Relaxed structures: RuWO5

In RuWO5, every Ru atom was replaced by Ti, V, Hf or Ir. Each began in the structure of RuWO5, and the atoms and the lattice relaxed within its symmetry.

RuWO5 (Amm2), relaxed in HISS:
{"group": "Amm2", "cell": {"a": 3.685, "b": 3.898, "c": 12.245}, "sites": [["O", "2a", 0, 0, 0.0074], ["O", "2a", 0, 0, 0.3147], ["O", "2a", 0, 0, 0.677], ["O", "2b", 0.5, 0, 0.1575], ["O", "2b", 0.5, 0, 0.8467], ["Ru", "2a", 0, 0, 0.8465], ["W", "2a", 0, 0, 0.1503]]}

TiWO5 (Amm2), unstable to distortion according to a learned potential, relaxed in r2SCAN:
{"group": "Amm2", "cell": {"a": 3.753, "b": 3.787, "c": 12.715}, "sites": [["O", "2a", 0, 0, 0.0078], ["O", "2a", 0, 0, 0.3072], ["O", "2a", 0, 0, 0.673], ["O", "2b", 0.5, 0, 0.1533], ["O", "2b", 0.5, 0, 0.8551], ["Ti", "2a", 0, 0, 0.8546], ["W", "2a", 0, 0, 0.149]]}

TiWO5 (Amm2), unstable to distortion according to a learned potential, relaxed in HSE06:
{"group": "Amm2", "cell": {"a": 3.733, "b": 3.776, "c": 12.712}, "sites": [["O", "2a", 0, 0, 0.0084], ["O", "2a", 0, 0, 0.3062], ["O", "2a", 0, 0, 0.6735], ["O", "2b", 0.5, 0, 0.1527], ["O", "2b", 0.5, 0, 0.8572], ["Ti", "2a", 0, 0, 0.8538], ["W", "2a", 0, 0, 0.1482]]}

TiWO5 (Amm2), unstable to distortion according to a learned potential, relaxed in HISS:
{"group": "Amm2", "cell": {"a": 3.715, "b": 3.761, "c": 12.658}, "sites": [["O", "2a", 0, 0, 0.0086], ["O", "2a", 0, 0, 0.3061], ["O", "2a", 0, 0, 0.674], ["O", "2b", 0.5, 0, 0.1529], ["O", "2b", 0.5, 0, 0.8569], ["Ti", "2a", 0, 0, 0.8534], ["W", "2a", 0, 0, 0.148]]}

VWO5 (Amm2), spin-polarized, unstable to distortion according to a learned potential, relaxed in r2SCAN:
{"group": "Amm2", "cell": {"a": 3.716, "b": 3.758, "c": 12.517}, "sites": [["O", "2a", 0, 0, 0.0041], ["O", "2a", 0, 0, 0.3111], ["O", "2a", 0, 0, 0.6792], ["O", "2b", 0.5, 0, 0.1522], ["O", "2b", 0.5, 0, 0.8527], ["V", "2a", 0, 0, 0.8533], ["W", "2a", 0, 0, 0.1474]]}

VWO5 (Amm2), spin-polarized, unstable to distortion according to a learned potential, relaxed in HSE06:
{"group": "Amm2", "cell": {"a": 3.697, "b": 3.827, "c": 12.323}, "sites": [["O", "2a", 0, 0, 0.0063], ["O", "2a", 0, 0, 0.3131], ["O", "2a", 0, 0, 0.6768], ["O", "2b", 0.5, 0, 0.1555], ["O", "2b", 0.5, 0, 0.8498], ["V", "2a", 0, 0, 0.8486], ["W", "2a", 0, 0, 0.1498]]}

VWO5 (Amm2), spin-polarized, unstable to distortion according to a learned potential, relaxed in HISS:
{"group": "Amm2", "cell": {"a": 3.677, "b": 3.813, "c": 12.289}, "sites": [["O", "2a", 0, 0, 0.0069], ["O", "2a", 0, 0, 0.3127], ["O", "2a", 0, 0, 0.6771], ["O", "2b", 0.5, 0, 0.1558], ["O", "2b", 0.5, 0, 0.8496], ["V", "2a", 0, 0, 0.8482], ["W", "2a", 0, 0, 0.1497]]}

HfWO5 (Amm2), unstable to distortion according to a learned potential, relaxed in r2SCAN:
{"group": "Amm2", "cell": {"a": 3.836, "b": 3.832, "c": 13.424}, "sites": [["Hf", "2a", 0, 0, 0.3507], ["O", "2a", 0, 0, 0.1698], ["O", "2a", 0, 0, 0.5127], ["O", "2a", 0, 0, 0.7956], ["O", "2b", 0.5, 0, 0.3775], ["O", "2b", 0.5, 0, 0.6502], ["W", "2a", 0, 0, 0.6436]]}

HfWO5 (Amm2), unstable to distortion according to a learned potential, relaxed in HSE06:
{"group": "Amm2", "cell": {"a": 3.822, "b": 3.826, "c": 13.462}, "sites": [["Hf", "2a", 0, 0, 0.8501], ["O", "2a", 0, 0, 0.0137], ["O", "2a", 0, 0, 0.2946], ["O", "2a", 0, 0, 0.6698], ["O", "2b", 0.5, 0, 0.1502], ["O", "2b", 0.5, 0, 0.8783], ["W", "2a", 0, 0, 0.1432]]}

HfWO5 (Amm2), unstable to distortion according to a learned potential, relaxed in HISS:
{"group": "Amm2", "cell": {"a": 3.807, "b": 3.813, "c": 13.42}, "sites": [["Hf", "2a", 0, 0, 0.85], ["O", "2a", 0, 0, 0.0141], ["O", "2a", 0, 0, 0.2942], ["O", "2a", 0, 0, 0.6699], ["O", "2b", 0.5, 0, 0.1503], ["O", "2b", 0.5, 0, 0.8784], ["W", "2a", 0, 0, 0.1431]]}

VWO5 (Amm2), held on the lattice of RuWO5, spin-polarized, relaxed in r2SCAN:
{"group": "Amm2", "cell": {"a": 3.728, "b": 3.914, "c": 12.324}, "sites": [["O", "2a", 0, 0, 0.0046], ["O", "2a", 0, 0, 0.313], ["O", "2a", 0, 0, 0.677], ["O", "2b", 0.5, 0, 0.1546], ["O", "2b", 0.5, 0, 0.8495], ["V", "2a", 0, 0, 0.8506], ["W", "2a", 0, 0, 0.1508]]}

VWO5 (Amm2), held on the lattice of RuWO5, spin-polarized, relaxed in PBEsol:
{"group": "Amm2", "cell": {"a": 3.727, "b": 3.904, "c": 12.279}, "sites": [["O", "2a", 0, 0, 0.0025], ["O", "2a", 0, 0, 0.315], ["O", "2a", 0, 0, 0.6766], ["O", "2b", 0.5, 0, 0.1539], ["O", "2b", 0.5, 0, 0.8491], ["V", "2a", 0, 0, 0.8516], ["W", "2a", 0, 0, 0.1513]]}

VWO5 (Amm2), held on the lattice of RuWO5, spin-polarized, relaxed in HSE06:
{"group": "Amm2", "cell": {"a": 3.705, "b": 3.908, "c": 12.278}, "sites": [["O", "2a", 0, 0, 0.0067], ["O", "2a", 0, 0, 0.3134], ["O", "2a", 0, 0, 0.6765], ["O", "2b", 0.5, 0, 0.156], ["O", "2b", 0.5, 0, 0.8487], ["V", "2a", 0, 0, 0.8475], ["W", "2a", 0, 0, 0.1511]]}

VWO5 (Amm2), held on the lattice of RuWO5, spin-polarized, relaxed in HISS:
{"group": "Amm2", "cell": {"a": 3.685, "b": 3.898, "c": 12.244}, "sites": [["O", "2a", 0, 0, 0.0072], ["O", "2a", 0, 0, 0.313], ["O", "2a", 0, 0, 0.6769], ["O", "2b", 0.5, 0, 0.1563], ["O", "2b", 0.5, 0, 0.8486], ["V", "2a", 0, 0, 0.8472], ["W", "2a", 0, 0, 0.1509]]}
